Crystal record: AgHg2AlSe4 (I-42m)

The starting structure is a calculated one from the Alexandria database (agm004786473).

Method
The geometry is from r2SCAN (our DFT code, 500 eV cutoff) under symmetry constraints. Single-point runs followed with the hybrid HSE06 (our DFT code).

Computing times, on virtual CPUs of a shared AMD EPYC server
Method | k-points | One run
r2SCAN (our DFT code) | 6×6×6 | 87 s on 1 CPU
mBJ (VASP) | 6×6×6 | not given
HSE06 (our DFT code) | 3×3×3 | 84 s on 1 CPU
DD-r2SCANH+SOC (our DFT code) | 3×3×3 | 2.3 min on 6 CPUs
One run is the wall time to compute the 8-atom cell from scratch, at fixed geometry with those k-points, plus any analysis of its bands, orbitals and charges, which differs between methods. One run of DD-r2SCANH+SOC (our DFT code) leaves out the run for its permittivity.

Spin-orbit coupling is left out of the properties listed below, though the crystal holds Hg. For the thermal conductivity, force constants were fitted to randomly displaced supercells, with k-meshes of their own, for the phonons' Boltzmann equation with three-phonon, four-phonon and isotope scattering. The crystal is perfect, ordered and at its 0 K volume, and conduction and scattering by electrons are left out. With r2SCAN or PBEsol, half of about 90 measured crystals came within a fifth and nine in ten within a factor of 2, not counting the softest and most anharmonic, for which no value is given. Heat that tunnels between modes is added, by Wigner's formula. Where a gap was too narrow for Born charges, long-range dipole forces are left out, which in tests changed a value by up to about 10%. A learned potential lacks long-range dipole forces, and is typically 10 to 25% from DFT.

Structure
The crystal is tetragonal (I-42m). Its primitive cell in JSON:
{"lattice_angstrom": [[-3.0464, 3.0464, 5.8204], [3.0464, -3.0464, 5.8204], [3.0464, 3.0464, -5.8204]], "species": ["Al", "Se", "Se", "Se", "Se", "Ag", "Hg", "Hg"], "fractional": [[0.5, 0.5, 0.0], [0.1534, 0.618, 0.0], [0.382, 0.382, 0.5354], [0.618, 0.1534, 0.0], [0.8466, 0.8466, 0.4646], [0.0, 0.0, 0.0], [0.25, 0.75, 0.5], [0.75, 0.25, 0.5]]}

Properties
Band gap (eV): r2SCAN gives 0.43, HSE06 gives 0.96
Formation energy (eV/atom): r2SCAN gives −0.493
Volume per atom (Å³): r2SCAN gives 27.01
Mean lattice thermal conductivity at 300 K (W/(m K)): r2SCAN gives 0.47

In r2SCAN the valence edge is mainly Se p; the conduction edge is mainly Hg s and Se s. With a new fit of force constants to other supercells, with denser k-meshes, and a denser mesh of phonons, r2SCAN gives a mean lattice thermal conductivity at 300 K of 0.51 W/(m K). In VASP, PBEsol gives a mean lattice thermal conductivity at 300 K of 0.61 W/(m K) (while in our DFT code it gives 0.67 W/(m K)). All-electron LDA in the program FLEUR disagrees on the band gap, giving 0.00 eV. Local-orbital LDA in the program GPAW disagrees on the band gap, giving 0.00 eV.

Stability
At 0 K, r2SCAN finds no imaginary vibration at the zone centre.